Relaxed structures: TiTa2NbCo8

One point defect at a time was put into TiTa2NbCo8: Ti-on-Co antisite (site 4 of 4); Co-on-Ta antisite (next to 12 Co, 2 Nb and 2 Ta); Ti-on-Ta antisite (next to 12 Co, 2 Ta and 2 Ti). The perfect cell has 24 atoms. Its lattice was held, and the atoms relaxed.

A neutral Ti-on-Co antisite (site 4 of 4) in TiTa2NbCo8 (Pmm2), 24-atom cell, spin-polarized, relaxed in r2SCAN (doubtful):
24
Lattice="-4.769 -4.7632 0 4.769 -4.7632 0 0 4.7632 6.7362" pbc="T T T"
Co 2.384 -5.987 0.833
Co -2.384 -3.58 0.838
Ti 2.384 -3.585 0.829
Co -2.384 -5.933 0.853
Ta 0.057 -7.118 1.696
Ta -0.057 -2.355 1.696
Co -1.202 -4.751 2.542
Co 1.202 0.012 2.542
Co 1.182 -4.771 2.568
Co -1.182 -0.008 2.568
Ta -2.384 -2.392 3.414
Ta 2.384 -2.353 3.389
Co -0.025 -5.951 4.214
Co 0.004 -3.57 4.215
Co 0.025 -1.187 4.214
Co -0.004 1.193 4.215
Ti 2.384 -0.052 5.039
Ti -2.384 0.004 5.016
Co -1.179 -2.368 5.851
Co 1.2 -2.391 5.883
Co -1.2 2.372 5.883
Co 1.179 2.395 5.851
Nb -4.703 -0.01 6.711
Nb -0.066 -0.01 6.711

A neutral Ti-on-Co antisite (site 4 of 4) in TiTa2NbCo8 (Pmm2), 24-atom cell, spin-polarized, relaxed in PBEsol:
24
Lattice="-4.6829 -4.682 0 4.6829 -4.682 0 0 4.682 6.6223" pbc="T T T"
Co 2.341 -5.886 0.826
Co -2.341 -3.529 0.807
Ti 2.341 -3.537 0.805
Co -2.341 -5.871 0.888
Ta 0.092 -6.987 1.677
Ta -0.092 -2.305 1.677
Co 1.157 -4.668 2.498
Co -1.174 -4.649 2.502
Co -1.157 0.014 2.498
Co 1.174 0.033 2.502
Ta -2.341 -2.353 3.407
Ta 2.341 -2.306 3.358
Co -0.036 -5.864 4.116
Co 0.036 -1.182 4.116
Co 0.007 -3.523 4.152
Co -0.007 1.159 4.152
Ti 2.341 -0.059 4.937
Ti -2.341 0.014 4.92
Co -1.161 -2.327 5.788
Co 1.176 -2.341 5.788
Co -1.176 2.341 5.788
Co 1.161 2.355 5.788
Nb -4.576 -0.016 6.551
Nb -0.107 -0.016 6.551

A neutral Co-on-Ta antisite (next to 12 Co, 2 Nb and 2 Ta) in TiTa2NbCo8 (Pmm2), 24-atom cell, spin-polarized, relaxed in r2SCAN:
{"group": "Fmm2", "cell": {"a": 9.526, "b": 9.538, "c": 13.472}, "sites": [["Co", "4a", 0, 0, 0.1236], ["Co", "8c", 0, 0.1247, 0.3141], ["Co", "8c", 0, 0.1264, 0.813], ["Co", "8d", 0.1245, 0, 0.9371], ["Co", "8d", 0.1251, 0, 0.4387], ["Co", "16e", 0.1251, 0.248, 0.1872], ["Co", "16e", 0.2484, 0.126, 0.0618], ["Nb", "8d", 0.2394, 0, 0.2427], ["Ta", "4a", 0, 0, 0.6269], ["Ta", "8c", 0, 0.2376, 0.0072], ["Ti", "8b", 0.25, 0.25, 0.374]]}

A neutral Co-on-Ta antisite (next to 12 Co, 2 Nb and 2 Ta) in TiTa2NbCo8 (Pmm2), 24-atom cell, spin-polarized, relaxed in PBEsol:
{"group": "Fmm2", "cell": {"a": 9.364, "b": 9.366, "c": 13.245}, "sites": [["Co", "4a", 0, 0, 0.1236], ["Co", "8c", 0, 0.124, 0.8123], ["Co", "8c", 0, 0.1276, 0.314], ["Co", "8d", 0.1232, 0, 0.4384], ["Co", "8d", 0.1269, 0, 0.937], ["Co", "16e", 0.1236, 0.2496, 0.1879], ["Co", "16e", 0.2489, 0.1244, 0.5615], ["Nb", "8d", 0.2326, 0, 0.2436], ["Ta", "4a", 0, 0, 0.6267], ["Ta", "8c", 0, 0.2343, 0.0062], ["Ti", "8b", 0.25, 0.25, 0.3744]]}

A neutral Ti-on-Ta antisite (next to 12 Co, 2 Ta and 2 Ti) in TiTa2NbCo8 (Pmm2), 24-atom cell, spin-polarized, relaxed in r2SCAN (doubtful):
{"group": "Fmm2", "cell": {"a": 9.526, "b": 9.538, "c": 13.472}, "sites": [["Co", "8c", 0, 0.1238, 0.5642], ["Co", "8c", 0, 0.1243, 0.0643], ["Co", "8d", 0.1242, 0, 0.9369], ["Co", "8d", 0.1257, 0, 0.4375], ["Co", "16e", 0.1248, 0.2495, 0.6877], ["Co", "16e", 0.249, 0.124, 0.8108], ["Nb", "8b", 0.25, 0.25, 0.4997], ["Ta", "4a", 0, 0, 0.2506], ["Ta", "8c", 0, 0.2499, 0.3764], ["Ti", "4a", 0, 0, 0.7488], ["Ti", "8d", 0.2483, 0, 0.6243]]}

A neutral Ti-on-Ta antisite (next to 12 Co, 2 Ta and 2 Ti) in TiTa2NbCo8 (Pmm2), 24-atom cell, spin-polarized, relaxed in PBEsol:
{"group": "Fmm2", "cell": {"a": 9.364, "b": 9.366, "c": 13.245}, "sites": [["Co", "8c", 0, 0.124, 0.063], ["Co", "8c", 0, 0.1246, 0.5622], ["Co", "8d", 0.1242, 0, 0.4369], ["Co", "8d", 0.1247, 0, 0.9374], ["Co", "16e", 0.1249, 0.2499, 0.188], ["Co", "16e", 0.25, 0.1248, 0.8122], ["Nb", "8b", 0.25, 0.25, 0.0027], ["Ta", "4a", 0, 0, 0.2474], ["Ta", "8c", 0, 0.2469, 0.8743], ["Ti", "4a", 0, 0, 0.7472], ["Ti", "8d", 0.2465, 0, 0.6258]]}
